Relaxed structures from a DFT study of W on B's site in BN (F-43m)

They can include metastable forms and reference structures, such as a clean host or a free molecule. Learned potentials proposed many of the starting structures, and made any amorphous part.

A periodic cell (B63N64W, net moment 1 μB), relaxed in DD-RSH-CAM:
128
Lattice="-7.2194 0 7.2194 0 7.2194 7.2194 -7.2194 7.2194 0" pbc="T T T"
B -3.612 1.805 1.81
B -5.414 3.607 1.81
B -1.807 3.611 1.81
B -3.608 5.412 1.81
N -2.708 2.706 2.709
N -4.513 4.511 2.71
N -6.321 6.319 2.715
N -8.119 8.117 2.715
B -5.412 1.808 3.615
B -3.61 3.609 3.615
B -9.027 5.411 3.616
B -5.417 5.416 3.615
B -1.809 5.41 3.615
B -7.22 7.218 3.616
B -3.619 7.222 3.604
B -9.023 9.021 3.615
B -5.413 9.025 3.616
B -7.216 10.82 3.605
N -4.512 2.707 4.516
N -6.318 4.514 4.513
N -2.708 4.511 4.516
N -8.123 6.315 4.514
N -4.515 6.316 4.513
N -9.924 8.121 4.513
N -6.317 8.121 4.514
N -8.122 9.923 4.513
B -9.033 3.628 5.408
B -5.415 3.615 5.419
B -10.81 5.405 5.408
B -7.22 5.415 5.417
B -3.616 5.413 5.419
B -9.023 7.219 5.417
B -5.417 7.218 5.417
B -10.823 9.024 5.419
B -7.22 9.021 5.417
B -3.629 9.031 5.408
B -9.025 10.822 5.419
B -5.407 10.809 5.408
N -6.324 2.718 6.323
N -8.125 4.516 6.316
N -4.515 4.513 6.317
N -9.922 6.314 6.316
N -6.319 6.317 6.318
N -2.719 6.323 6.323
N -11.72 8.114 6.323
N -8.121 8.12 6.318
N -4.518 8.123 6.316
N -9.925 9.923 6.317
N -6.315 9.921 6.317
N -8.116 11.719 6.323
B -7.222 3.615 7.224
B -9.024 5.414 7.224
B -5.417 5.415 7.221
B -10.823 7.216 7.225
B -7.22 7.219 7.223
B -3.617 7.22 7.225
B -9.023 9.022 7.222
B -5.416 9.022 7.224
B -10.83 10.828 7.225
B -7.218 10.822 7.224
B -3.61 10.828 7.217
B -12.602 9.056 7.258
B -9.058 12.6 7.258
N -8.123 2.709 8.118
N -9.927 4.512 8.124
N -6.318 4.515 8.124
N -11.728 6.315 8.118
N -8.121 6.317 8.124
N -4.517 6.317 8.124
N -9.923 8.12 8.124
N -6.318 8.12 8.124
N -2.711 8.122 8.118
N -8.122 9.922 8.124
N -4.513 9.925 8.124
N -11.703 9.955 8.123
N -9.957 11.701 8.123
N -6.317 11.727 8.118
N -13.39 8.266 8.285
N -8.269 13.39 8.285
B -5.41 3.616 9.027
B -7.222 5.414 9.029
B -3.618 5.409 9.027
B -9.024 7.216 9.028
B -5.416 7.22 9.028
B -10.822 9.028 9.028
B -7.218 9.023 9.028
B -9.03 10.821 9.027
B -12.608 7.244 9.071
B -14.413 9.049 9.071
B -7.246 12.607 9.07
B -9.052 14.412 9.071
N -8.124 4.512 9.929
N -9.926 6.314 9.929
N -6.317 6.316 9.929
N -11.707 8.123 9.948
N -8.122 8.121 9.929
N -4.514 8.123 9.929
N -13.535 9.95 9.948
N -9.928 9.927 9.924
N -6.316 9.925 9.929
N -11.731 11.73 9.924
N -8.123 11.706 9.948
N -9.952 13.534 9.949
B -7.22 7.218 10.837
B -9.033 9.032 10.814
B -10.83 10.828 10.826
B -7.224 10.836 10.824
B -12.626 12.624 10.814
B -10.821 14.434 10.824
N -8.117 6.321 11.743
N -9.969 8.126 11.691
N -6.323 8.115 11.743
N -11.733 9.924 11.727
N -8.127 9.967 11.692
N -13.532 11.689 11.692
N -9.926 11.732 11.726
N -11.69 13.53 11.692
B -9.103 7.253 12.585
B -7.254 9.102 12.586
B -14.405 12.554 12.586
B -12.556 14.404 12.585
N -8.344 8.342 13.339
N -13.316 13.315 13.34
N -9.967 9.966 13.532
N -11.692 11.69 13.532
W -7.219 7.217 14.279
B -9.094 9.093 14.416
B -12.565 12.564 14.417

A periodic cell (B63N64W, charge -1), relaxed in DD-RSH-CAM:
128
Lattice="-7.2194 0 7.2194 0 7.2194 7.2194 -7.2194 7.2194 0" pbc="T T T"
B -3.608 1.8 1.81
B -5.414 3.608 1.81
B -1.8 3.606 1.811
B -3.609 5.417 1.81
B -7.18 9.044 1.871
N -2.703 2.704 2.712
N -4.508 4.511 2.714
N -6.314 6.319 2.724
N -8.112 8.117 2.727
B -5.411 1.803 3.621
B -7.223 3.625 3.602
B -3.606 3.608 3.619
B -9.024 5.415 3.614
B -5.414 5.417 3.619
B -1.801 5.416 3.622
B -10.818 7.213 3.609
B -7.214 7.218 3.618
B -9.016 9.019 3.619
N -4.508 2.704 4.522
N -6.313 4.514 4.518
N -2.703 4.513 4.521
N -8.119 6.315 4.519
N -4.51 6.317 4.517
N -9.919 8.121 4.517
N -6.31 8.124 4.519
N -8.117 9.926 4.518
B -9.035 3.633 5.407
B -5.411 3.61 5.425
B -10.817 5.411 5.41
B -7.217 5.414 5.42
B -3.609 5.417 5.427
B -9.021 7.219 5.42
B -5.41 7.221 5.42
B -10.818 9.019 5.428
B -7.215 9.025 5.42
B -9.016 10.827 5.429
B -7.176 12.568 5.399
N -6.324 2.709 6.325
N -8.122 4.514 6.319
N -4.511 4.515 6.321
N -9.92 6.313 6.32
N -6.315 6.318 6.321
N -2.712 6.327 6.324
N -11.706 8.113 6.33
N -8.117 8.121 6.322
N -4.512 8.127 6.318
N -9.919 9.927 6.323
N -6.31 9.924 6.319
N -8.11 11.717 6.328
B -10.832 3.617 7.218
B -7.217 3.604 7.227
B -9.022 5.414 7.226
B -5.411 5.415 7.226
B -10.824 7.217 7.229
B -7.216 7.22 7.226
B -3.606 7.22 7.226
B -9.02 9.025 7.227
B -5.411 9.026 7.226
B -10.82 10.836 7.233
B -7.214 10.828 7.228
B -12.596 9.034 7.273
B -9.017 12.623 7.263
N -8.117 2.7 8.118
N -9.923 4.513 8.128
N -6.314 4.515 8.127
N -11.73 6.318 8.124
N -8.119 6.317 8.126
N -4.512 6.318 8.127
N -9.919 8.123 8.13
N -6.315 8.122 8.126
N -2.712 8.12 8.117
N -8.118 9.925 8.128
N -4.51 9.926 8.127
N -11.693 9.963 8.125
N -9.944 11.713 8.123
N -6.314 11.721 8.125
N -13.355 8.291 8.337
N -8.238 13.39 8.284
B -7.217 5.415 9.032
B -9.022 7.22 9.033
B -5.411 7.221 9.032
B -10.819 9.034 9.032
B -7.216 9.026 9.032
B -12.622 10.84 9.033
B -9.025 10.831 9.03
B -10.826 12.633 9.03
B -12.6 7.249 9.084
B -7.246 12.612 9.056
B -9.022 14.402 9.051
N -8.121 4.514 9.931
N -9.923 6.316 9.93
N -6.314 6.318 9.931
N -8.121 8.125 9.93
N -4.511 8.123 9.931
N -9.926 9.934 9.923
N -6.312 9.926 9.932
N -11.725 11.735 9.926
N -11.698 8.126 9.959
N -13.531 9.963 9.961
N -8.118 11.711 9.951
N -9.946 13.539 9.95
B -10.834 7.228 10.827
B -7.218 7.22 10.845
B -12.626 9.032 10.84
B -9.035 9.039 10.813
B -14.428 10.829 10.832
B -10.827 10.835 10.829
B -12.621 12.629 10.823
N -8.116 6.324 11.745
N -9.972 8.13 11.685
N -6.324 8.118 11.742
N -11.731 9.931 11.731
N -8.127 9.983 11.681
N -13.53 11.697 11.696
N -9.925 11.738 11.728
N -11.69 13.536 11.696
B -9.1 7.261 12.589
B -10.845 9.038 12.627
B -7.272 9.103 12.57
B -12.625 10.822 12.631
B -12.582 14.385 12.626
N -8.37 8.362 13.302
N -13.341 13.316 13.359
N -9.971 9.977 13.535
N -11.695 11.7 13.537
W -7.206 7.339 14.298
B -9.098 9.078 14.403
B -12.594 12.577 14.412

A periodic cell (B63N64W, charge -2, net moment 1 μB), relaxed in DD-RSH-CAM:
128
Lattice="-7.2194 0 7.2194 0 7.2194 7.2194 -7.2194 7.2194 0" pbc="T T T"
B -7.253 5.423 1.842
B -9.048 7.203 1.843
B -5.441 7.253 1.815
N -2.713 2.713 2.713
N -4.519 4.519 2.71
N -6.327 6.326 2.729
N -8.129 8.129 2.726
B -5.421 1.806 3.617
B -3.617 3.617 3.618
B -5.424 5.427 3.617
B -7.225 7.226 3.615
B -9.025 9.024 3.617
B -7.216 10.813 3.596
N -4.518 2.711 4.519
N -6.323 4.517 4.516
N -2.714 4.518 4.518
N -8.127 6.318 4.518
N -4.519 6.323 4.515
N -9.927 8.125 4.515
N -6.319 8.127 4.517
N -8.127 9.925 4.513
B -12.546 7.207 5.346
B -7.221 12.541 5.328
B -7.26 1.852 5.426
B -5.423 3.617 5.429
B -7.224 5.416 5.417
B -3.62 5.427 5.429
B -9.028 7.221 5.416
B -5.416 7.224 5.417
B -10.829 9.027 5.427
B -7.222 9.027 5.416
B -9.031 10.825 5.425
B -1.804 7.245 5.46
N -6.329 2.733 6.326
N -8.128 4.519 6.318
N -4.519 4.516 6.322
N -9.924 6.316 6.316
N -6.322 6.321 6.32
N -2.739 6.328 6.329
N -11.719 8.121 6.318
N -8.124 8.123 6.32
N -4.519 8.128 6.319
N -9.929 9.925 6.319
N -6.316 9.924 6.315
N -8.125 11.71 6.312
B -9.051 1.847 7.203
B -7.226 3.615 7.228
B -12.561 5.352 7.211
B -9.029 5.415 7.223
B -5.415 5.415 7.226
B -1.8 5.454 7.242
B -10.831 7.223 7.226
B -7.222 7.222 7.224
B -3.616 7.224 7.226
B -9.03 9.029 7.224
B -5.415 9.028 7.222
B -10.833 10.83 7.236
B -7.224 10.832 7.222
B -5.444 1.811 7.253
N -8.129 2.728 8.129
N -9.927 4.515 8.125
N -6.32 4.518 8.126
N -11.717 6.317 8.12
N -8.124 6.32 8.123
N -4.519 6.319 8.127
N -9.926 8.124 8.124
N -6.32 8.123 8.123
N -2.719 8.127 8.126
N -11.713 9.947 8.121
N -8.125 9.926 8.124
N -4.515 9.927 8.125
N -9.954 11.707 8.122
N -6.317 11.724 8.119
N -13.446 8.287 8.289
N -8.285 13.415 8.318
B -9.025 3.615 9.027
B -10.829 5.425 9.027
B -7.222 5.414 9.029
B -9.03 7.222 9.031
B -5.415 7.22 9.029
B -10.835 9.029 9.029
B -7.224 9.028 9.03
B -3.613 9.024 9.026
B -12.63 10.827 9.026
B -9.035 10.83 9.027
B -5.422 10.83 9.027
B -10.831 12.626 9.025
B -14.425 9.052 9.054
N -8.128 4.514 9.925
N -9.93 6.319 9.927
N -6.316 6.316 9.924
N -11.714 8.123 9.946
N -8.125 8.124 9.927
N -4.515 8.125 9.927
N -9.929 9.926 9.925
N -6.32 9.927 9.929
N -13.539 9.951 9.95
N -11.73 11.727 9.921
N -8.125 11.706 9.952
N -9.953 13.536 9.951
B -9.03 5.423 10.828
B -10.833 7.234 10.832
B -7.225 7.218 10.835
B -12.631 9.026 10.829
B -9.035 9.027 10.83
B -10.828 10.824 10.826
B -7.233 10.832 10.831
B -12.622 12.62 10.811
B -9.028 12.63 10.832
B -10.815 14.433 10.817
N -8.123 6.312 11.712
N -9.955 8.124 11.704
N -6.319 8.118 11.73
N -11.73 9.921 11.726
N -8.126 9.956 11.701
N -13.536 11.671 11.67
N -9.922 11.728 11.727
N -11.672 13.534 11.673
B -10.831 9.025 12.628
B -12.621 10.81 12.623
B -9.03 10.832 12.631
B -10.81 12.62 12.624
N -13.23 13.221 13.224
N -8.298 8.334 13.407
N -9.955 9.955 13.537
N -11.672 11.673 13.537
W -14.302 14.232 14.206
B -10.816 10.816 14.433

A periodic cell (B63N64W, charge -3, net moment 2 μB), relaxed in DD-RSH-CAM:
128
Lattice="-7.2194 0 7.2194 0 7.2194 7.2194 -7.2194 7.2194 0" pbc="T T T"
N -2.716 2.707 2.708
N -4.521 4.515 2.708
N -6.326 6.322 2.729
N -8.128 8.125 2.726
B -3.617 3.614 3.616
B -5.421 5.431 3.619
B -7.224 7.221 3.616
B -9.025 9.021 3.615
N -4.521 2.707 4.518
N -6.323 4.516 4.517
N -2.713 4.511 4.512
N -8.13 6.317 4.519
N -4.521 6.321 4.513
N -9.933 8.123 4.516
N -6.322 8.123 4.516
N -8.128 9.919 4.509
B -5.421 3.619 5.431
B -7.225 5.416 5.417
B -3.615 5.426 5.426
B -9.031 7.219 5.417
B -5.411 7.221 5.415
B -10.833 9.027 5.43
B -7.222 9.023 5.414
B -9.027 10.824 5.425
B -1.538 7.019 5.682
N -6.328 2.732 6.323
N -8.132 4.519 6.317
N -4.52 4.514 6.321
N -9.93 6.314 6.314
N -6.325 6.318 6.319
N -2.766 6.31 6.308
N -11.73 8.113 6.319
N -8.127 8.12 6.319
N -4.519 8.121 6.313
N -9.931 9.926 6.321
N -6.316 9.917 6.313
N -8.087 11.69 6.273
B -1.524 5.694 7.005
B -7.227 3.616 7.227
B -9.032 5.414 7.223
B -5.411 5.414 7.223
B -10.834 7.219 7.228
B -7.223 7.219 7.222
B -3.608 7.208 7.211
B -9.034 9.032 7.226
B -5.414 9.019 7.213
B -7.23 10.825 7.217
B -3.613 10.821 7.209
B -12.634 9.057 7.271
B -10.815 10.852 7.265
N -8.131 2.73 8.127
N -9.932 4.515 8.124
N -6.322 4.517 8.124
N -11.72 6.319 8.118
N -8.128 6.318 8.12
N -4.519 6.313 8.122
N -9.931 8.123 8.123
N -6.323 8.12 8.121
N -2.72 8.12 8.12
N -11.718 9.949 8.117
N -8.131 9.923 8.121
N -4.52 9.921 8.123
N -6.327 11.717 8.119
N -10 11.657 8.188
N -13.385 8.32 8.31
N -8.291 13.396 8.357
B -9.026 3.614 9.025
B -10.83 5.428 9.028
B -7.223 5.412 9.025
B -9.034 7.223 9.034
B -5.415 7.21 9.021
B -12.644 7.257 9.038
B -10.837 9.034 9.037
B -7.236 9.026 9.029
B -3.617 9.017 9.021
B -12.631 10.83 9.029
B -9.071 10.84 9.018
B -5.428 10.824 9.024
B -10.819 12.595 9.011
B -14.418 9.054 9.052
B -7.258 12.621 9.069
B -9.061 14.41 9.073
N -8.13 4.509 9.92
N -9.931 6.321 9.926
N -6.317 6.313 9.919
N -11.723 8.118 9.943
N -8.131 8.12 9.925
N -4.522 8.121 9.928
N -9.933 9.927 9.925
N -6.325 9.922 9.931
N -11.744 11.728 9.929
N -13.546 9.952 9.952
N -8.129 11.704 9.961
N -9.963 13.533 9.962
B -9.029 5.423 10.825
B -7.235 7.209 10.831
B -10.821 7.264 10.849
B -12.631 9.026 10.83
B -9.075 9.017 10.839
B -5.429 9.021 10.84
B -14.434 10.814 10.818
B -10.838 10.819 10.822
B -7.242 10.833 10.831
B -12.625 12.611 10.807
B -9.035 12.626 10.833
B -10.826 14.426 10.821
N -10.006 8.191 11.649
N -8.092 6.272 11.686
N -6.332 8.111 11.742
N -11.746 9.93 11.727
N -8.133 9.967 11.697
N -13.517 11.667 11.665
N -9.931 11.73 11.729
N -11.687 13.529 11.679
B -14.381 12.549 12.549
B -10.821 9.011 12.596
B -7.277 9.095 12.618
B -12.622 10.806 12.618
B -9.041 10.833 12.629
B -10.821 12.615 12.627
B -12.563 14.393 12.574
N -13.27 13.27 13.278
N -8.321 8.387 13.382
N -9.973 9.968 13.536
N -11.689 11.68 13.537
W -7.186 7.121 14.296
B -9.068 9.08 14.413
B -12.594 12.596 14.421

A periodic cell (B63N64W, charge -1, net moment 2 μB), relaxed in DD-RSH-CAM:
128
Lattice="-7.2194 0 7.2194 0 7.2194 7.2194 -7.2194 7.2194 0" pbc="T T T"
B -3.611 1.805 1.814
B -5.412 3.607 1.813
B -7.236 5.405 1.831
B -9.027 7.199 1.83
N -2.703 2.709 2.716
N -4.508 4.513 2.717
N -6.316 6.322 2.719
N -8.115 8.12 2.72
B -5.41 1.808 3.631
B -7.224 3.627 3.604
B -3.606 3.611 3.622
B -9.022 5.416 3.614
B -5.416 5.423 3.617
B -1.802 5.416 3.631
B -10.812 7.213 3.607
B -7.215 7.221 3.615
B -9.015 9.021 3.617
N -4.509 2.709 4.526
N -6.314 4.52 4.517
N -2.703 4.514 4.526
N -8.119 6.319 4.518
N -4.513 6.321 4.517
N -9.919 8.123 4.517
N -6.313 8.124 4.518
N -8.117 9.924 4.518
B -7.263 1.901 5.375
B -9.036 3.631 5.415
B -5.414 3.62 5.427
B -10.808 5.403 5.416
B -7.218 5.419 5.42
B -3.614 5.42 5.428
B -12.545 7.171 5.384
B -9.019 7.22 5.42
B -5.413 7.223 5.421
B -10.818 9.023 5.428
B -7.214 9.024 5.42
B -9.017 10.824 5.428
B -5.397 10.814 5.416
B -7.166 12.549 5.385
N -6.324 2.731 6.326
N -8.123 4.522 6.321
N -4.512 4.518 6.324
N -9.917 6.316 6.322
N -6.315 6.321 6.324
N -2.722 6.33 6.326
N -11.709 8.113 6.327
N -8.116 8.122 6.324
N -4.515 8.128 6.322
N -9.919 9.925 6.324
N -6.309 9.922 6.322
N -8.107 11.714 6.327
B -9.075 1.864 7.211
B -10.827 3.614 7.221
B -7.222 3.62 7.233
B -9.022 5.417 7.23
B -5.412 5.418 7.23
B -10.819 7.216 7.233
B -7.216 7.222 7.229
B -3.612 7.227 7.233
B -9.02 9.025 7.23
B -5.41 9.027 7.23
B -10.826 10.831 7.233
B -7.21 10.824 7.233
B -12.618 9.037 7.263
B -9.03 12.622 7.263
N -8.121 2.724 8.125
N -9.921 4.517 8.132
N -6.315 4.521 8.131
N -11.715 6.315 8.127
N -8.117 6.321 8.131
N -4.513 6.321 8.131
N -9.918 8.122 8.131
N -6.314 8.123 8.131
N -2.716 8.128 8.125
N -8.117 9.923 8.131
N -4.51 9.927 8.132
N -11.703 9.954 8.125
N -9.949 11.708 8.125
N -6.309 11.72 8.126
N -13.401 8.252 8.28
N -8.245 13.403 8.28
B -9.019 3.617 9.033
B -10.821 5.418 9.034
B -7.217 5.418 9.037
B -12.62 7.242 9.05
B -9.021 7.22 9.037
B -5.412 7.223 9.037
B -14.414 9.034 9.049
B -10.823 9.03 9.03
B -7.215 9.026 9.037
B -12.628 10.833 9.031
B -9.025 10.829 9.031
B -10.828 12.633 9.031
N -8.119 4.519 9.939
N -9.919 6.318 9.939
N -6.314 6.32 9.938
N -11.709 8.124 9.947
N -8.118 8.124 9.937
N -4.512 8.125 9.939
N -13.533 9.948 9.948
N -9.926 9.931 9.925
N -6.312 9.925 9.938
N -11.726 11.731 9.926
N -8.118 11.714 9.948
N -9.942 13.539 9.947
B -10.84 7.23 10.824
B -12.63 9.027 10.833
B -9.033 9.039 10.819
B -14.427 10.818 10.826
B -10.826 10.832 10.83
B -12.62 12.625 10.821
B -7.216 7.222 10.853
N -9.975 8.133 11.687
N -11.731 9.927 11.728
N -8.126 9.982 11.686
N -13.525 11.685 11.691
N -9.921 11.736 11.728
N -11.68 13.53 11.691
N -8.11 6.329 11.763
N -6.323 8.116 11.762
B -9.112 7.27 12.593
B -10.845 9.042 12.634
N -8.386 8.396 13.315
N -13.279 13.281 13.338
N -9.975 9.98 13.542
N -11.681 11.687 13.542
W -7.234 7.238 14.191
B -12.577 12.582 14.43

A periodic cell (B63N64W, charge -2, net moment 3 μB), relaxed in DD-RSH-CAM:
128
Lattice="-7.2194 0 7.2194 0 7.2194 7.2194 -7.2194 7.2194 0" pbc="T T T"
B -1.801 3.611 1.809
B -3.608 5.418 1.809
N -2.708 2.706 2.71
N -4.513 4.511 2.71
N -6.32 6.319 2.719
N -8.12 8.119 2.719
B -5.417 1.802 3.62
B -3.61 3.608 3.616
B -5.421 5.42 3.611
B -1.805 5.414 3.614
B -7.22 7.219 3.61
B -9.018 9.017 3.611
N -4.513 2.706 4.519
N -6.318 4.516 4.512
N -2.708 4.511 4.518
N -8.123 6.315 4.515
N -4.517 6.316 4.512
N -9.923 8.121 4.512
N -6.316 8.122 4.514
N -8.122 9.921 4.512
B -7.259 1.877 5.395
B -5.419 3.616 5.428
B -7.221 5.413 5.415
B -3.618 5.418 5.427
B -12.561 7.179 5.394
B -9.025 7.217 5.415
B -5.414 7.22 5.415
B -1.871 7.253 5.396
B -10.822 9.019 5.428
B -7.219 9.024 5.415
B -9.02 10.821 5.428
B -7.185 12.568 5.397
N -6.325 2.735 6.32
N -8.127 4.517 6.316
N -4.515 4.513 6.319
N -9.921 6.311 6.316
N -6.319 6.317 6.318
N -2.738 6.323 6.319
N -11.704 8.113 6.32
N -8.121 8.12 6.318
N -4.518 8.125 6.316
N -9.925 9.923 6.319
N -6.313 9.92 6.316
N -8.115 11.701 6.319
B -7.222 3.614 7.225
B -9.026 5.412 7.223
B -5.413 5.412 7.224
B -10.824 7.216 7.225
B -7.22 7.218 7.223
B -3.616 7.22 7.224
B -12.643 9.016 7.244
B -9.026 9.025 7.224
B -5.413 9.024 7.222
B -10.829 10.829 7.231
B -7.218 10.822 7.224
B -9.014 12.643 7.241
N -8.123 2.72 8.123
N -9.925 4.513 8.127
N -6.317 4.516 8.126
N -11.718 6.315 8.123
N -8.121 6.317 8.124
N -4.517 6.316 8.126
N -9.922 8.121 8.126
N -6.318 8.12 8.124
N -2.722 8.122 8.123
N -8.122 9.921 8.126
N -4.515 9.923 8.127
N -11.705 9.952 8.118
N -9.952 11.706 8.118
N -6.316 11.716 8.123
N -13.386 8.272 8.3
N -8.271 13.387 8.302
B -7.219 5.412 9.033
B -12.627 7.245 9.048
B -9.026 7.219 9.033
B -5.414 7.218 9.033
B -14.412 9.031 9.048
B -10.831 9.031 9.026
B -7.221 9.025 9.033
B -3.614 9.018 9.029
B -12.627 10.827 9.027
B -9.032 10.83 9.026
B -5.42 10.825 9.029
B -10.828 12.625 9.026
B -7.246 12.625 9.05
B -9.032 14.412 9.05
N -8.123 4.512 9.929
N -9.926 6.315 9.929
N -6.316 6.315 9.928
N -11.708 8.121 9.95
N -8.124 8.122 9.928
N -4.515 8.122 9.931
N -13.536 9.95 9.95
N -9.929 9.928 9.922
N -6.317 9.923 9.931
N -11.73 11.729 9.922
N -8.123 11.707 9.95
N -9.951 13.535 9.95
B -10.839 7.228 10.823
B -7.221 7.217 10.838
B -12.631 9.026 10.829
B -9.036 9.033 10.817
B -14.43 10.819 10.823
B -10.83 10.828 10.825
B -7.23 10.837 10.823
B -12.624 12.622 10.817
B -9.028 12.63 10.829
B -10.82 14.428 10.823
N -8.118 6.32 11.733
N -9.97 8.124 11.687
N -6.325 8.113 11.743
N -11.733 9.924 11.726
N -8.127 9.97 11.687
N -13.533 11.688 11.688
N -9.926 11.732 11.726
N -11.688 13.53 11.687
B -10.841 9.035 12.629
B -12.623 10.816 12.63
B -9.037 10.84 12.63
B -10.817 12.62 12.63
N -8.384 8.385 13.33
N -13.272 13.273 13.33
N -9.976 9.974 13.54
N -11.684 11.682 13.539
W -7.226 7.215 14.207
B -9.075 9.074 14.423
B -10.83 10.828 14.434
B -12.583 12.583 14.423

A periodic cell (B63N64W, charge -2, net moment 5 μB), relaxed in DD-RSH-CAM:
128
Lattice="-7.2194 0 7.2194 0 7.2194 7.2194 -7.2194 7.2194 0" pbc="T T T"
W -7.219 7.218 0.009
N -2.707 2.705 2.703
N -4.514 4.512 2.703
N -6.32 6.318 2.722
N -8.12 8.119 2.722
B -3.61 3.609 3.609
B -5.42 5.418 3.612
B -7.22 7.218 3.613
B -9.02 9.018 3.612
N -4.513 2.706 4.51
N -6.317 4.512 4.511
N -2.707 4.512 4.51
N -8.124 6.314 4.515
N -4.514 6.316 4.511
N -9.926 8.121 4.511
N -6.316 8.123 4.515
N -8.123 9.924 4.511
B -5.419 3.612 5.42
B -7.221 5.412 5.413
B -3.613 5.418 5.42
B -9.027 7.218 5.413
B -5.413 7.219 5.413
B -10.827 9.019 5.42
B -7.219 9.025 5.413
B -9.02 10.825 5.42
N -6.319 2.724 6.317
N -8.124 4.516 6.313
N -4.513 4.512 6.314
N -9.923 6.314 6.313
N -6.318 6.316 6.316
N -2.725 6.317 6.317
N -11.714 8.12 6.317
N -8.122 8.12 6.316
N -4.517 8.123 6.313
N -9.926 9.925 6.314
N -6.316 9.921 6.313
N -8.121 11.713 6.317
B -7.219 3.612 7.219
B -9.026 5.413 7.218
B -5.413 5.411 7.221
B -10.826 7.219 7.219
B -7.22 7.218 7.219
B -3.614 7.218 7.219
B -9.027 9.026 7.22
B -5.414 9.024 7.218
B -12.605 9.053 7.246
B -10.83 10.828 7.227
B -7.22 10.825 7.22
B -9.054 12.603 7.246
N -8.119 2.723 8.117
N -9.926 4.513 8.12
N -6.316 4.516 8.122
N -11.715 6.319 8.117
N -8.121 6.317 8.119
N -4.517 6.314 8.122
N -9.923 8.123 8.122
N -6.319 8.12 8.119
N -2.725 8.118 8.117
N -8.124 9.921 8.122
N -4.514 9.924 8.12
N -11.695 9.962 8.121
N -9.964 11.694 8.121
N -6.32 11.714 8.117
N -13.322 8.336 8.335
N -8.337 13.32 8.336
B -9.019 3.612 9.02
B -10.826 5.419 9.02
B -7.218 5.412 9.026
B -9.027 7.22 9.026
B -5.413 7.217 9.026
B -10.823 9.03 9.032
B -7.221 9.025 9.026
B -3.614 9.018 9.02
B -12.628 10.834 9.032
B -9.031 10.822 9.032
B -5.42 10.825 9.02
B -10.836 12.626 9.032
B -12.606 7.245 9.053
B -14.412 9.051 9.053
B -7.247 12.605 9.053
B -9.053 14.411 9.053
N -8.123 4.512 9.923
N -9.926 6.316 9.923
N -6.316 6.314 9.921
N -8.124 8.123 9.921
N -4.514 8.121 9.923
N -9.928 9.926 9.926
N -6.317 9.925 9.923
N -11.731 11.73 9.926
N -11.694 8.122 9.963
N -13.535 9.963 9.963
N -8.124 11.693 9.963
N -9.965 13.534 9.963
B -9.02 5.418 10.825
B -10.83 7.228 10.83
B -7.22 7.218 10.826
B -12.628 9.03 10.836
B -9.031 9.03 10.823
B -5.42 9.019 10.825
B -14.43 10.828 10.83
B -10.83 10.828 10.83
B -7.229 10.828 10.83
B -12.628 12.626 10.823
B -9.031 12.626 10.836
B -10.829 14.429 10.83
N -8.12 6.318 11.712
N -9.963 8.122 11.693
N -6.319 8.119 11.712
N -11.731 9.927 11.729
N -8.124 9.962 11.693
N -13.536 11.695 11.694
N -9.928 11.73 11.729
N -11.696 13.534 11.694
B -9.053 7.247 12.606
B -10.836 9.03 12.628
B -7.248 9.051 12.606
B -12.628 10.822 12.628
B -9.031 10.834 12.628
B -14.411 12.605 12.606
B -10.823 12.626 12.628
B -12.606 14.41 12.606
N -8.336 8.335 13.32
N -13.323 13.322 13.32
N -9.964 9.963 13.533
N -11.695 11.693 13.533
B -9.051 9.049 14.41
B -10.83 10.828 14.428
B -12.609 12.607 14.41
